Computed properties of In3GaAsSb3 (Pmm2)

The starting structure is that of InSb (F-43m), with 1/4 of the Sb replaced by As and 1/4 of the In replaced by Ga in one ordered arrangement.

Method
PBEsol: plane-wave DFT (our DFT code), gave the structure
PET-OMAD-S: machine-learned potential, relaxed for itself

Computing times, on virtual CPUs of a shared Intel Xeon (Granite Rapids) server
Method | k-points | One run
PBEsol (our DFT code) | 8×8×3 | 4.1 min on 1 CPU
r2SCAN+rVV10 (VASP) | 8×8×3 | not given
PET-OMAD-S | n/a | under 1 s on 1 CPU
One run is the wall time to compute the 8-atom cell from scratch, at fixed geometry with those k-points, plus any analysis of its bands, orbitals and charges, which differs between methods.

Structure
The crystal is orthorhombic, Pmm2 (No. 25), with a = 4.459 Å, b = 4.459 Å, c = 12.645 Å. Its sites are Ga 1a (0, 0, 0.5043); As 1c (1/2, 0, 0.8710); In 1a (0, 0, 0.9873), 1d (1/2, 1/2, 0.2535), 1d (1/2, 1/2, 0.7549); Sb 1c (1/2, 0, 0.3875), 1b (0, 1/2, 0.6208), 1b (0, 1/2, 0.1206). Ga has 4 Sb at 2.67 Å.

Properties
Property | PBEsol | PET-OMAD-S
Formation energy (eV/atom) | −0.099 | −0.103
Volume per atom (Å³) | 31.43 | 31.43
Bulk modulus (GPa) | 47 | 44
Shear modulus (GPa) | 23 | 22
Highest TO phonon at Γ (cm⁻¹) | 208 | 205

It has no band gap in PBEsol.

Stability
At 0 K, PBEsol finds no imaginary vibration at the zone centre.